Computed properties of TaV5Cr2 (I4/mmm)

This crystal was modelled from V3Cr (P4/mmm) by replacing 16.7% of the V by Ta in an ordered pattern.

Method
The geometry is from PBEsol (our DFT code, 420 eV cutoff) under symmetry constraints. Values from the hybrid HSE06 (our DFT code), the machine-learned potential MACE-MPA-0 and r2SCAN (our DFT code) follow a separate relaxation.

Computing times, on virtual CPUs of a shared AMD EPYC server
Method | k-points | One run
PBEsol (our DFT code) | 9×9×9 | 44 s on 1 CPU
r2SCAN (our DFT code) | 9×9×9 | 31 s on 1 CPU
HSE06 (our DFT code) | 7×7×7 | 36 s on 6 CPUs
RPA@r2SCAN (VASP) | n/a | not given
MACE-MPA-0 | n/a | under 1 s on 1 CPU
One run is the wall time to compute the 8-atom cell from scratch, at fixed geometry with those k-points, plus any analysis of its bands, orbitals and charges, which differs between methods. The RPA's time for a cell covers about twenty starts of its program, on the primitive cell and several k-meshes, which count as one run.

The properties listed below are for a state with no moment on Cr. HSE06 tends to make a metal's bands too wide and its moments too large, so a GGA is often nearer to measurement. The density of states is a broadened average over interpolated bands, and can be 20% or more from the value at the Fermi level itself.

Structure
The crystal is tetragonal (I4/mmm). Its primitive cell in POSCAR format:
TaV5Cr2
1.0
-2.944 2.944 0
-2.944 -2.944 0
2.944 0 6.0299
Ta V Cr
1 5 2
Direct
0 0 0
0.5 0.5 0
0.1336 0.6336 0.2673
0.6336 0.1336 0.2673
0.3664 0.8664 0.7327
0.8664 0.3664 0.7327
0.2506 0.2506 0.5011
0.7494 0.7494 0.4989

Properties
Formation energy (eV/atom): PBEsol gives 0.005, HSE06 gives 0.238, MACE-MPA-0 gives 0.000, r2SCAN gives 0.069
Volume per atom (Å³): PBEsol gives 13.07, HSE06 gives 13.25, MACE-MPA-0 gives 13.50, r2SCAN gives 13.37
Bulk modulus (GPa): PBEsol gives 213, MACE-MPA-0 gives 213
Density of states within 0.4 eV of E_F (states/eV per atom): PBEsol gives 1.30, HSE06 gives 0.86, r2SCAN gives 1.28
Shear modulus (GPa): PBEsol gives 21, MACE-MPA-0 gives 52

It has no band gap in PBEsol, and the states at the Fermi level are mainly V d and Cr d. It has none in HSE06 either.

Stability
At 0 K, PBEsol finds no imaginary vibration at the zone centre, though r2SCAN finds it unstable against strain. Its PBEsol energy of mixing from V3Cr and Ta3Cr in the P4/mmm structure is +33 meV/atom. The RPA's numerical error is about 5 meV per atom in a crystal with a clear gap and 15 in one without, or at times three times that, so it doesn't resolve smaller differences. Its formation energies count from magnetic elements whose own energies can be 0.1 to 0.2 eV per atom off. Between two structures, the frozen 4f shell of Ta can add up to 5 meV per atom for each 1% by which their volumes differ. In RPA@r2SCAN (VASP), at the PBEsol geometry and so with some strain energy, this crystal's formation energy from the elements is 0.010 eV/atom, and its energy of mixing from V3Cr and Ta3Cr in the P4/mmm structure is 10.6 meV/atom.